Relaxed structures: YScInN3

In YScInN3, every Y atom was replaced by La or Lu. Each began in the structure of YScInN3, and the atoms and the lattice relaxed within its symmetry.

YScInN3 (I4mm), relaxed in PBEsol (VASP):
{"group": "I4mm", "cell": {"a": 3.308, "c": 14.011}, "sites": [["In", "2a", 0, 0, 0.0052], ["N", "2a", 0, 0, 0.1659], ["N", "2a", 0, 0, 0.5045], ["N", "2a", 0, 0, 0.8241], ["Sc", "2a", 0, 0, 0.6659], ["Y", "2a", 0, 0, 0.3344]]}

LaScInN3 (I4mm), held on the lattice of YScInN3, relaxed in PBEsol (VASP):
{"group": "I4mm", "cell": {"a": 3.308, "c": 14.011}, "sites": [["In", "2a", 0, 0, 0.012], ["La", "2a", 0, 0, 0.3389], ["N", "2a", 0, 0, 0.1634], ["N", "2a", 0, 0, 0.5094], ["N", "2a", 0, 0, 0.811], ["Sc", "2a", 0, 0, 0.6651]]}
